Computed properties of GaAl3P3Sb (Pmm2)

GaAl3P3Sb was built from GaAl3P3As (Pmm2; itself made from AlP by substitution) by replacing As by Sb.

How was it computed?
We optimised the atoms and lattice with plane-wave r2SCAN in our DFT code, keeping the symmetry. We then ran the hybrid HSE06 (our DFT code) on the result. For comparison we relaxed it with PBEsol (our DFT code).

Computing times, on virtual CPUs of a shared AMD EPYC server
Method | k-points | One run
r2SCAN (our DFT code) | 6×6×2 | 42 s on 1 CPU
PBEsol (our DFT code) | 6×6×2 | 22 s on 1 CPU
r2SCAN+D4 (our DFT code) | 6×6×2 | 20 s on 1 CPU
OFR2 (VASP) | 6×6×2 | not given
DD-r2SCANH (VASP) | 4×4×1 | not given
HSE06 (our DFT code) | 5×5×2 | 63 s on 1 CPU
One run is the wall time to compute the 8-atom cell from scratch, at fixed geometry with those k-points, plus any analysis of its bands, orbitals and charges, which differs between methods. One run of DD-r2SCANH (VASP) leaves out the run for its permittivity. Semilocal runs correct the energies, forces and stresses of HSE06 (our DFT code) for a coarse k-mesh, and a single run's time leaves them out.

Spin-orbit coupling is left out of the properties listed below, though the crystal holds Sb. The formation energy's elemental references include orthorhombic P. The HSE06 k-mesh is coarse, which can put its gap about 0.05 eV off.

Where are the atoms?
data_GaAl3P3Sb
_symmetry_space_group_name_H-M 'Pmm2'
_symmetry_Int_Tables_number 25
_cell_length_a 3.99
_cell_length_b 3.992
_cell_length_c 11.291
_cell_angle_alpha 90
_cell_angle_beta 90
_cell_angle_gamma 90
loop_
_atom_site_label
_atom_site_fract_x
_atom_site_fract_y
_atom_site_fract_z
Al1 0 0 0.9778
Al2 0.5 0.5 0.2721
Al3 0 0 0.5077
P1 0 0.5 0.3901
P2 0.5 0 0.6245
P3 0 0.5 0.8606
Ga1 0.5 0.5 0.7423
Sb1 0.5 0 0.1249

What does the calculation predict?
Band gap (eV): r2SCAN gives 1.07, HSE06 gives 1.37, PBEsol gives 0.67
Formation energy (eV/atom): r2SCAN gives −0.515, PBEsol gives −0.369
Volume per atom (Å³): r2SCAN gives 22.48, PBEsol gives 22.32
Bulk modulus (GPa): PBEsol gives 76

In r2SCAN the gap is indirect; the valence edge is mainly Sb p and Al p.

What is known of its stability?
At 0 K, r2SCAN finds no imaginary vibration at the zone centre.